Nb3SeS (Cmcm)

Nb3SeS was modelled from Nb3Se2 (I4/mmm) by replacing 50% of the Se by S in an ordered pattern.

Method
Structure relaxed by r2SCAN+D3(BJ) in the program VASP. Relaxed separately: rev-vdW-DF2 (VASP).

Computing times, on virtual CPUs of a shared AMD EPYC server
Method | k-points | One run
r2SCAN+D3(BJ) (VASP) | 7×7×7 | not given
r2SCAN+D3(BJ) (GPAW) | 7×7×7 | 6.2 min on 8 CPUs
rev-vdW-DF2 (VASP) | 7×7×7 | not given
MS2 (VASP) | 7×7×7 | not given
MS-B86bl (VASP) | 7×7×7 | not given
One run is the wall time to compute the 10-atom cell from scratch, at fixed geometry with those k-points, plus any analysis of its bands, orbitals and charges, which differs between methods.

The formation energy's elemental references include the S8 molecule. The density of states is a broadened average over interpolated bands, and can be 20% or more from the value at the Fermi level itself. The k-mesh alone can make changes of about 3% in the density of states, so its trend here is hardly resolved.

Properties
Property | r2SCAN+D3(BJ) | rev-vdW-DF2
Formation energy (eV/atom) | −0.819 | −0.737
Volume per atom (Å³) | 18.46 | 18.62
Density of states within 0.4 eV of E_F (states/eV per atom) | 0.51 | 0.54

It has no band gap in r2SCAN+D3(BJ), and the states at the Fermi level are mainly Nb d. The tight-binding model GFN1-xTB has no result, as it relaxes the crystal to another structure.

Structure
data_Nb3SeS
_symmetry_space_group_name_H-M 'Cmcm'
_symmetry_Int_Tables_number 63
_cell_length_a 4.739
_cell_length_b 16.4
_cell_length_c 4.75
_cell_angle_alpha 90
_cell_angle_beta 90
_cell_angle_gamma 90
loop_
_atom_site_label
_atom_site_fract_x
_atom_site_fract_y
_atom_site_fract_z
Se1 0 0.0774 0.75
S1 0 0.5939 0.25
Nb1 0 0.2483 0.75
Nb2 0 0.1523 0.25
Nb3 0 0.3478 0.25